Computed properties of V2AuAl (I4/mmm)

This crystal was built from Ta2AuAl (Immm) by replacing Ta by V.

Structure relaxed by r2SCAN in the program VASP. Also run on that structure: RPA@r2SCAN (VASP). Relaxed separately: PBEsol (VASP) and the machine-learned potential PET-MAD-S 1.6.

Computing times, on virtual CPUs of a shared AMD EPYC server
Method | k-points | One run
r2SCAN (VASP) | 10×10×10 | not given
PBEsol (VASP) | 10×10×10 | not given
rSCAN (VASP) | 10×10×10 | not given
HSE06 (VASP) | 8×8×8 | not given
G0W0@PBEsol (VASP) | 8×8×8 | not given
RPA@r2SCAN (VASP) | n/a | not given
PET-MAD-S 1.6 | n/a | under 1 s on 1 CPU
PBEsol+DMFT (w2dynamics) | 16×16×16 | 6.4 min on 8 CPUs
One run is the wall time to compute the 4-atom cell from scratch, at fixed geometry with those k-points, plus any analysis of its bands, orbitals and charges, which differs between methods. HSE06 (VASP) takes its exact exchange from every second k-point along each axis. G0W0@PBEsol (VASP) takes its exchange and screening from every second k-point along each axis. The RPA's time for a cell covers about twenty starts of its program, on the primitive cell and several k-meshes, which count as one run. DMFT's k-points and times are for primitive cells, which can have fewer atoms, and one run covers its bands and all the iterations of its loop.

The RPA's numerical error is about 5 meV per atom in a crystal with a clear gap and 15 in one without, or at times three times that, so it doesn't resolve smaller differences. The density of states is a broadened average over interpolated bands, and can be 20% or more from the value at the Fermi level itself.

The crystal is tetragonal (I4/mmm). Its primitive cell in POSCAR format:
V2AuAl
1.0
-3.6674 0 0
0 3.6674 0
1.8337 -1.8337 -4.2694
Al V Au
1 2 1
Direct
0 0.5 0
0.75 0.75 0.5
0.25 0.25 0.5
0.5 0 0

Property | r2SCAN | PBEsol | RPA@r2SCAN | PET-MAD-S 1.6
Formation energy (eV/atom) | −0.301 | −0.283 | −0.281 | −0.289
Volume per atom (Å³) | 14.36 | 14.11 | n/a | 14.33
Bulk modulus (GPa) | 183 | 185 | n/a | 168
Density of states at E_F (states/eV per atom) | 0.64 | 0.72 | n/a | n/a
Shear modulus (GPa) | 57 | 57 | n/a | 79
Highest phonon at Γ (cm⁻¹) | n/a | 338 | n/a | 331

It has no band gap in r2SCAN, and the states at the Fermi level are mainly V d. It has none in HSE06 either. The hybrid HSE06 in the program VASP disagrees on the density of states at E_F, giving 0.39 states/eV per atom. Dynamical mean-field theory (PBEsol+DMFT in w2dynamics; U = 4.9 eV and J = 0.64 eV on V d) describes the paramagnet at 600 K. Such results depend on U and J. The paramagnet is a Fermi liquid. It has a mass enhancement of 1.4 and no large unscreened d moment.

At 0 K, PBEsol finds no imaginary vibration at the zone centre.